Cubic Sr4Cl5F3 from first principles

Sr4Cl5F3 was built from CaF2 (Fm-3m) by replacing 62.5% of the F by Cl in an ordered pattern, then replacing Ca by Sr.

Method
We optimised the atoms and lattice with plane-wave r2SCAN in VASP, keeping the symmetry. We then ran the hybrid HSE06@PBE (GPAW) on the result. For comparison we relaxed it with PBEsol (GPAW) and the machine-learned potential PET-MAD-S 1.6.

Computing times, on virtual CPUs of a shared Intel Xeon server
Method | k-points | One run
r2SCAN (VASP) | 4×4×4 | not given
r2SCAN (GPAW) | 4×4×4 | 13 min on 8 CPUs
PBEsol (GPAW) | 4×4×4 | 2.3 min on 2 CPUs
TPSS (Quantum ESPRESSO) | 4×4×4 | not given
HSE06@PBE (GPAW) | 3×3×3 | 2.3 min on 4 CPUs
PET-MAD-S 1.6 | n/a | under 1 s on 1 CPU
One run is the wall time to compute the 12-atom cell from scratch, at fixed geometry with those k-points, plus any analysis of its bands, orbitals and charges, which differs between methods.

A machine-learned potential finds that this structure, once disturbed, distorts and gains at least 105 meV per atom.

Properties
Method | Band gap (eV) | Formation energy (eV/atom) | Volume per atom (Å³) | Harmonic-mean electron mass (m_e)
r2SCAN | 5.80 | −3.197 | 24.39 | 0.459
HSE06@PBE | 6.49 | n/a | n/a | n/a
PBEsol | 5.14 | −2.925 | 23.71 | 0.440
PET-MAD-S 1.6 | n/a | −3.229 | 24.34 | n/a

In r2SCAN the gap is direct; the valence edge is mainly Cl p; the conduction edge is mainly Sr s and Cl s.

Stability
At 0 K, PET-MAD-S 1.6 finds it unstable, with imaginary vibration at the zone centre (down to 97i cm⁻¹).

Structure
data_Sr4Cl5F3
_symmetry_space_group_name_H-M 'P-43m'
_symmetry_Int_Tables_number 215
_cell_length_a 6.639
_cell_length_b 6.639
_cell_length_c 6.639
_cell_angle_alpha 90
_cell_angle_beta 90
_cell_angle_gamma 90
loop_
_atom_site_label
_atom_site_fract_x
_atom_site_fract_y
_atom_site_fract_z
Cl1 0.5 0.5 0.5
Cl2 0 0 0.5
Cl3 0 0 0
F1 0 0.5 0.5
Sr1 0.2569 0.2569 0.7431

Sr has 5 Cl at 2.80 to 2.95 and 3 F at 2.85 Å.